Relaxed structures: Nb3W2Mo4

Films of Nb3W2Mo4 with (10-10) faces were cut to different thicknesses. Each has the bulk's composition, and bare surfaces. Indices refer to the conventional cell of the ordered crystal (P-3m1). The in-plane lattice was held at the bulk's, and all atoms relaxed.

The (10-10) surface of Nb3W2Mo4 (P-3m1), 3.9 Å film, relaxed in r2SCAN:
9
Lattice="4.5122 0 0 0 8.3458 0 0 0 15.5889" pbc="T T F"
Nb 0 4.571 6.574
Mo 0 7.267 6.624
W 0 1.771 6.769
Nb 2.256 0 7.794
Mo 2.256 2.818 7.772
Mo 2.256 5.528 7.817
W 0 6.575 8.82
Mo 0 1.079 8.965
Nb 0 3.775 9.015

The (10-10) surface of Nb3W2Mo4 (P-3m1), 3.9 Å film, relaxed in PBEsol:
9
Lattice="4.4841 0 0 0 8.2804 0 0 0 15.5889" pbc="T T F"
Nb 0 4.541 6.585
Mo 0 7.224 6.635
W 0 1.764 6.764
Nb 2.242 0 7.794
Mo 2.242 2.796 7.77
Mo 2.242 5.485 7.819
W 0 6.517 8.825
Mo 0 1.056 8.954
Nb 0 3.739 9.004

The (10-10) surface of Nb3W2Mo4 (P-3m1), 7.8 Å film, relaxed in r2SCAN:
18
Lattice="4.5122 0 0 0 8.3458 0 0 0 19.4723" pbc="T T F"
Nb 0 4.624 6.558
Mo 0 7.334 6.635
W 0 1.756 6.749
Nb 2.256 8.322 7.722
Mo 2.256 2.778 7.766
Mo 2.256 5.531 7.784
Mo 0 0.928 9.09
Nb 0 3.706 9.08
W 0 6.534 9.062
W 2.256 1.812 10.41
Nb 2.256 4.64 10.393
Mo 2.256 7.418 10.382
Mo 0 2.815 11.689
Mo 0 5.568 11.707
Nb 0 0.024 11.751
W 2.256 6.59 12.723
Mo 2.256 1.011 12.837
Nb 2.256 3.722 12.914

The (10-10) surface of Nb3W2Mo4 (P-3m1), 7.8 Å film, relaxed in PBEsol:
18
Lattice="4.4841 0 0 0 8.2804 0 0 0 19.4723" pbc="T T F"
Nb 0 4.587 6.585
Mo 0 7.28 6.657
W 0 1.746 6.757
Nb 2.242 8.253 7.734
Mo 2.242 2.755 7.778
Mo 2.242 5.486 7.795
Mo 0 0.92 9.096
Nb 0 3.676 9.086
W 0 6.478 9.074
W 2.242 1.802 10.399
Nb 2.242 4.604 10.387
Mo 2.242 7.361 10.377
Nb 0 0.027 11.738
Mo 0 2.794 11.677
Mo 0 5.525 11.694
W 2.242 6.535 12.715
Mo 2.242 1.001 12.815
Nb 2.242 3.693 12.887

The (10-10) surface of Nb3W2Mo4 (P-3m1), 11.7 Å film, relaxed in r2SCAN:
27
Lattice="4.5122 0 0 0 8.3458 0 0 0 23.3556" pbc="T T F"
Nb 0 4.656 6.55
Mo 0 7.366 6.62
W 0 1.783 6.731
Nb 2.256 8.335 7.715
Mo 2.256 2.789 7.758
Mo 2.256 5.558 7.771
W 0 6.544 9.048
Mo 0 0.943 9.066
Nb 0 3.718 9.064
W 2.256 1.826 10.366
Nb 2.256 4.691 10.379
Mo 2.256 7.436 10.37
Nb 0 0 11.678
Mo 0 2.786 11.669
Mo 0 5.56 11.686
Mo 2.256 0.91 12.986
Nb 2.256 3.655 12.977
W 2.256 6.52 12.99
W 0 1.802 14.308
Nb 0 4.628 14.291
Mo 0 7.403 14.289
Nb 2.256 0.011 15.64
Mo 2.256 2.787 15.584
Mo 2.256 5.557 15.597
W 0 6.563 16.625
Mo 0 0.979 16.736
Nb 0 3.69 16.806

The (10-10) surface of Nb3W2Mo4 (P-3m1), 11.7 Å film, relaxed in PBEsol:
27
Lattice="4.4841 0 0 0 8.2804 0 0 0 23.3556" pbc="T T F"
Nb 0 4.615 6.588
W 0 1.773 6.748
Mo 0 7.313 6.656
Nb 2.242 8.271 7.741
Mo 2.242 2.766 7.784
Mo 2.242 5.515 7.796
Mo 0 0.934 9.084
Nb 0 3.688 9.085
W 0 6.488 9.069
W 2.242 1.814 10.372
Nb 2.242 4.65 10.388
Mo 2.242 7.377 10.378
Nb 0 0 11.678
Mo 0 2.763 11.671
Mo 0 5.517 11.685
Mo 2.242 0.903 12.977
Nb 2.242 3.631 12.968
W 2.242 6.466 12.984
W 0 1.792 14.286
Nb 0 4.593 14.271
Mo 0 7.347 14.272
Nb 2.242 0.01 15.615
Mo 2.242 2.766 15.56
Mo 2.242 5.515 15.572
W 0 6.507 16.608
Mo 0 0.968 16.7
Nb 0 3.665 16.768

The (10-10) surface of Nb3W2Mo4 (P-3m1), 15.5 Å film, relaxed in r2SCAN:
36
Lattice="4.5122 0 0 0 8.3458 0 0 0 27.239" pbc="T T F"
Nb 0 4.645 6.534
Mo 0 7.341 6.606
W 0 1.766 6.722
Nb 2.256 8.318 7.708
Mo 2.256 2.776 7.753
Mo 2.256 5.542 7.764
Nb 0 3.71 9.045
W 0 6.535 9.034
Mo 0 0.931 9.055
W 2.256 1.827 10.351
Nb 2.256 4.689 10.366
Mo 2.256 7.435 10.351
Mo 0 2.781 11.664
Mo 0 5.565 11.672
Nb 0 8.34 11.675
Mo 2.256 0.922 12.966
Nb 2.256 3.662 12.971
W 2.256 6.524 12.976
W 0 1.821 14.263
Nb 0 4.684 14.268
Mo 0 7.423 14.273
Nb 2.256 0.006 15.564
Mo 2.256 2.781 15.567
Mo 2.256 5.564 15.575
Mo 0 0.911 16.888
Nb 0 3.657 16.873
W 0 6.519 16.888
W 2.256 1.81 18.205
Nb 2.256 4.635 18.194
Mo 2.256 7.414 18.184
Nb 0 0.028 19.531
Mo 0 2.804 19.475
Mo 0 5.57 19.486
W 2.256 6.58 20.517
Mo 2.256 1.005 20.633
Nb 2.256 3.701 20.705

The (10-10) surface of Nb3W2Mo4 (P-3m1), 15.5 Å film, relaxed in PBEsol:
36
Lattice="4.4841 0 0 0 8.2804 0 0 0 27.239" pbc="T T F"
Nb 0 4.606 6.585
Mo 0 7.289 6.652
W 0 1.752 6.752
Nb 2.242 8.252 7.745
Mo 2.242 2.751 7.79
Mo 2.242 5.496 7.798
Mo 0 0.921 9.085
Nb 0 3.679 9.079
W 0 6.478 9.068
W 2.242 1.813 10.371
Nb 2.242 4.646 10.387
Mo 2.242 7.373 10.373
Mo 0 2.758 11.678
Mo 0 5.52 11.684
Nb 0 8.275 11.687
Mo 2.242 0.915 12.971
Nb 2.242 3.637 12.975
W 2.242 6.47 12.98
W 0 1.81 14.259
Nb 0 4.644 14.264
Mo 0 7.366 14.268
Nb 2.242 0.005 15.552
Mo 2.242 2.76 15.555
Mo 2.242 5.522 15.561
Mo 0 0.907 16.866
Nb 0 3.635 16.852
W 0 6.467 16.868
W 2.242 1.803 18.171
Nb 2.242 4.601 18.16
Mo 2.242 7.359 18.154
Mo 0 2.785 19.441
Mo 0 5.53 19.449
Nb 0 0.028 19.494
W 2.242 6.529 20.487
Mo 2.242 0.991 20.586
Nb 2.242 3.675 20.653
